Relaxed structures: Ba2TiNbO6

One point defect at a time was put into Ba2TiNbO6: Ba interstitial; H interstitial. The perfect cell has 30 atoms. Its lattice was held, and the atoms relaxed.

Ba2TiNbO6 (Fm-3m), relaxed in r2SCAN:
{"group": "Fm-3m", "cell": {"a": 8.098}, "sites": [["Ba", "8c", 0.25, 0.25, 0.25], ["Nb", "4b", 0, 0, 0.5], ["O", "24e", 0, 0, 0.2493], ["Ti", "4a", 0, 0, 0]]}

Ba2TiNbO6 (Fm-3m), relaxed in r2SCAN+rVV10+SOC:
{"group": "Fm-3m", "cell": {"a": 8.074}, "sites": [["Ba", "8c", 0.25, 0.25, 0.25], ["Nb", "4b", 0, 0, 0.5], ["O", "24e", 0, 0, 0.2491], ["Ti", "4a", 0, 0, 0]]}

A neutral Ba interstitial in Ba2TiNbO6 (Fm-3m), 30-atom cell, relaxed in r2SCAN:
{"group": "Immm", "cell": {"a": 5.726, "b": 5.726, "c": 24.293}, "sites": [["Ba", "2b", 0, 0.5, 0.5], ["Ba", "4j", 0, 0.5, 0.0829], ["Ba", "4j", 0, 0.5, 0.2457], ["Ba", "4j", 0, 0.5, 0.3859], ["Nb", "2c", 0, 0, 0.5], ["Nb", "4i", 0, 0, 0.1692], ["O", "4i", 0, 0, 0.0856], ["O", "4i", 0, 0, 0.2506], ["O", "4i", 0, 0, 0.4143], ["O", "8n", 0.2128, 0.2814, 0], ["O", "16o", 0.2473, 0.2556, 0.1711], ["Ti", "2a", 0, 0, 0], ["Ti", "4i", 0, 0, 0.3312]]}

A neutral Ba interstitial in Ba2TiNbO6 (Fm-3m), 30-atom cell, relaxed in PBEsol:
{"group": "Immm", "cell": {"a": 5.689, "b": 5.689, "c": 24.135}, "sites": [["Ba", "2b", 0, 0.5, 0.5], ["Ba", "4j", 0, 0.5, 0.0827], ["Ba", "4j", 0, 0.5, 0.2458], ["Ba", "4j", 0, 0.5, 0.3859], ["Nb", "2c", 0, 0, 0.5], ["Nb", "4i", 0, 0, 0.169], ["O", "4i", 0, 0, 0.0853], ["O", "4i", 0, 0, 0.2507], ["O", "4i", 0, 0, 0.4143], ["O", "8n", 0.2124, 0.2826, 0], ["O", "16o", 0.2472, 0.2561, 0.1711], ["Ti", "2a", 0, 0, 0], ["Ti", "4i", 0, 0, 0.3314]]}

A neutral Ba interstitial in Ba2TiNbO6 (Fm-3m), 30-atom cell, relaxed in r2SCAN+rVV10+SOC:
{"group": "Immm", "cell": {"a": 5.709, "b": 5.709, "c": 24.223}, "sites": [["Ba", "2a", 0, 0, 0], ["Ba", "4i", 0, 0, 0.114], ["Ba", "4i", 0, 0, 0.2541], ["Ba", "4i", 0, 0, 0.4169], ["Nb", "2d", 0, 0.5, 0], ["Nb", "4j", 0, 0.5, 0.3309], ["O", "4j", 0, 0.5, 0.0857], ["O", "4j", 0, 0.5, 0.2493], ["O", "4j", 0, 0.5, 0.4146], ["O", "8n", 0.2124, 0.2181, 0.5], ["O", "16o", 0.2472, 0.2441, 0.3289], ["Ti", "2b", 0, 0.5, 0.5], ["Ti", "4j", 0, 0.5, 0.1687]]}

A neutral H interstitial in Ba2TiNbO6 (Fm-3m), 30-atom cell, relaxed in r2SCAN:
31
Lattice="-4.0489 0 4.0489 -4.0489 0 -4.0489 0 -12.1466 4.0489" pbc="T T T"
O -4.045 -4.093 -2.028
O -4.09 -0.055 -2.033
O -4.131 -10.153 0
Nb -4.115 -8.141 0
O -4.061 -6.12 0
O -6.079 -4.116 0
Ti -4.064 -4.098 0
O -2.011 -4.112 0
O -4.079 -2.114 0
Nb -4.091 -0.102 0
O -2.058 -0.062 0
O -6.123 -0.042 0
Ti -0.04 -0.012 0
Ba -1.978 -6.095 1.926
Ba -6.137 -10.202 2.019
Ba -2.088 -10.202 2.03
O -4.123 -8.172 2.04
O -4.045 -4.093 2.028
Ba -6.092 -2.05 2.033
Ba -2.043 -2.05 2.016
O -4.09 -0.055 2.033
Ba -6.027 -6.095 2.123
O -4.094 -10.198 4.049
Ti -4.154 -8.339 4.049
O -6.118 -8.172 4.049
O -2.129 -8.052 4.049
H -3.126 -6.541 4.049
O -4.022 -6.151 4.049
Nb -4.03 -3.962 4.049
O -4.061 -2.036 4.049
O -4.123 -8.172 6.058

A neutral H interstitial in Ba2TiNbO6 (Fm-3m), 30-atom cell, relaxed in PBEsol:
31
Lattice="-4.0226 0 4.0226 -4.0226 0 -4.0226 0 -12.0677 4.0226" pbc="T T T"
O -4.013 -4.067 -2.011
O -4.065 -0.053 -2.022
O -4.114 -10.088 0
Nb -4.094 -8.083 0
O -4.031 -6.074 0
O -6.028 -4.086 0
Ti -4.032 -4.071 0
O -1.997 -4.086 0
O -4.051 -2.101 0
Nb -4.066 -0.1 0
O -2.044 -0.062 0
O -6.088 -0.037 0
Ti -0.043 -0.013 0
Ba -1.961 -6.047 1.912
Ba -6.104 -10.136 2.006
Ba -2.081 -10.136 2.016
O -4.107 -8.119 2.029
O -4.013 -4.067 2.011
Ba -6.05 -2.036 2.02
Ba -2.028 -2.036 2.002
O -4.065 -0.053 2.022
Ba -5.983 -6.047 2.111
O -4.069 -10.131 4.023
Ti -4.142 -8.279 4.023
O -6.086 -8.119 4.023
O -2.128 -7.976 4.023
H -3.076 -6.556 4.023
O -3.979 -6.112 4.023
Nb -3.996 -3.947 4.023
O -4.034 -2.019 4.023
O -4.107 -8.119 6.017

A neutral H interstitial in Ba2TiNbO6 (Fm-3m), 30-atom cell, relaxed in r2SCAN+rVV10+SOC:
31
Lattice="-4.0371 0 4.0371 -4.0371 0 -4.0371 0 -12.1113 4.0371" pbc="T T T"
O -4.034 -4.083 -2.021
O -4.078 -0.055 -2.028
O -4.119 -10.126 0
Nb -4.103 -8.117 0
O -4.049 -6.1 0
O -6.059 -4.106 0
Ti -4.052 -4.088 0
O -2.008 -4.1 0
O -4.068 -2.109 0
Nb -4.079 -0.101 0
O -2.051 -0.062 0
O -6.107 -0.041 0
Ti -0.04 -0.013 0
Ba -1.974 -6.077 1.921
Ba -6.119 -10.171 2.013
Ba -2.082 -10.171 2.024
O -4.109 -8.146 2.036
O -4.034 -4.083 2.021
Ba -6.075 -2.045 2.027
Ba -2.038 -2.045 2.01
O -4.078 -0.055 2.028
Ba -6.011 -6.077 2.116
O -4.082 -10.169 4.037
Ti -4.142 -8.311 4.037
O -6.1 -8.147 4.037
O -2.124 -8.028 4.037
H -3.112 -6.524 4.037
O -4.01 -6.134 4.037
Nb -4.019 -3.953 4.037
O -4.05 -2.027 4.037
O -4.109 -8.146 6.039
